Rh12Ti3Al (Fmm2)

Rh12Ti3Al was modelled from Cu3Al (Pmmn) by replacing Cu by Rh, then replacing 75% of the Al by Ti in an ordered pattern.

Method
r2SCAN: meta-GGA DFT (VASP), gave the structure
PET-MAD-S 1.6: machine-learned potential, relaxed for itself

Computing times, on virtual CPUs of a shared Intel Xeon server
Method | k-points | One run
r2SCAN (VASP) | 6×6×6 | 3 min on 16 CPUs
PET-MAD-S 1.6 | n/a | under 1 s on 1 CPU
One run is the wall time to compute the 16-atom cell from scratch, at fixed geometry with those k-points, plus any analysis of its bands, orbitals and charges, which differs between methods.

The density of states is a broadened average over interpolated bands, and can be 20% or more from the value at the Fermi level itself. The k-mesh alone can make changes of about 3% in the density of states, so its trend here is hardly resolved.

Structure
data_Rh12Ti3Al
_symmetry_space_group_name_H-M 'Fmm2'
_symmetry_Int_Tables_number 42
_cell_length_a 8.715
_cell_length_b 10.945
_cell_length_c 9.397
_cell_angle_alpha 90
_cell_angle_beta 90
_cell_angle_gamma 90
loop_
_atom_site_label
_atom_site_fract_x
_atom_site_fract_y
_atom_site_fract_z
Ti1 0 0 0.1642
Al1 0 0 0.668
Ti2 0.25 0.25 0.3356
Rh1 0 0.2474 0.1624
Rh2 0.2477 0 0.3349
Rh3 0 0.3765 0.4128
Rh4 0 0.123 0.4175
Rh5 0.2501 0.1255 0.0853

Properties
Formation energy (eV/atom): r2SCAN gives −0.559, PET-MAD-S 1.6 gives −0.572
Volume per atom (Å³): r2SCAN gives 14.00, PET-MAD-S 1.6 gives 14.00
Bulk modulus (GPa): PET-MAD-S 1.6 gives 218
Density of states within 0.4 eV of E_F (states/eV per atom): r2SCAN gives 0.92

It has no band gap in r2SCAN, and the states at the Fermi level are mainly Rh d.

Stability
At 0 K, PET-MAD-S 1.6 finds no imaginary vibration at the zone centre. Its r2SCAN energy of mixing from Rh3Al and Rh3Ti in the Pmmn structure is +5 meV/atom.